Relaxed structures: HfVN2

A uniaxial stress strained HfVN2 along [100]. Positive strain is tensile. Indices refer to the conventional cell of the ordered crystal (P4/mmm). On the cubic axes of the simpler crystal in which V and Hf aren't told apart, [100] is of the type <110>. The atoms and the rest of the lattice relaxed, so that the only stress is the imposed one.

HfVN2 (P4/mmm), -1.2% uniaxial strain along [100], spin-polarized, not the ground state, relaxed in PBE (VASP):
{"group": "Pmmm", "cell": {"a": 3.064, "b": 3.117, "c": 4.397}, "sites": [["Hf", "1a", 0, 0, 0], ["N", "1c", 0, 0, 0.5], ["N", "1f", 0.5, 0.5, 0], ["V", "1h", 0.5, 0.5, 0.5]]}

HfVN2 (P4/mmm), -2.4% uniaxial strain along [100], spin-polarized, not the ground state, relaxed in PBE (VASP):
{"group": "Pmmm", "cell": {"a": 3.027, "b": 3.136, "c": 4.399}, "sites": [["Hf", "1a", 0, 0, 0], ["N", "1c", 0, 0, 0.5], ["N", "1f", 0.5, 0.5, 0], ["V", "1h", 0.5, 0.5, 0.5]]}

HfVN2 (P4/mmm), -3.6% uniaxial strain along [100], spin-polarized, not the ground state, relaxed in PBE (VASP):
{"group": "Pmmm", "cell": {"a": 2.99, "b": 3.158, "c": 4.397}, "sites": [["Hf", "1a", 0, 0, 0], ["N", "1c", 0, 0, 0.5], ["N", "1f", 0.5, 0.5, 0], ["V", "1h", 0.5, 0.5, 0.5]]}

HfVN2 (P4/mmm), -3.6% uniaxial strain along [100], other dimensions held, spin-polarized, not the ground state, relaxed in PBE (VASP):
{"group": "Pmmm", "cell": {"a": 2.99, "b": 3.101, "c": 4.393}, "sites": [["Hf", "1a", 0, 0, 0], ["N", "1c", 0, 0, 0.5], ["N", "1f", 0.5, 0.5, 0], ["V", "1h", 0.5, 0.5, 0.5]]}
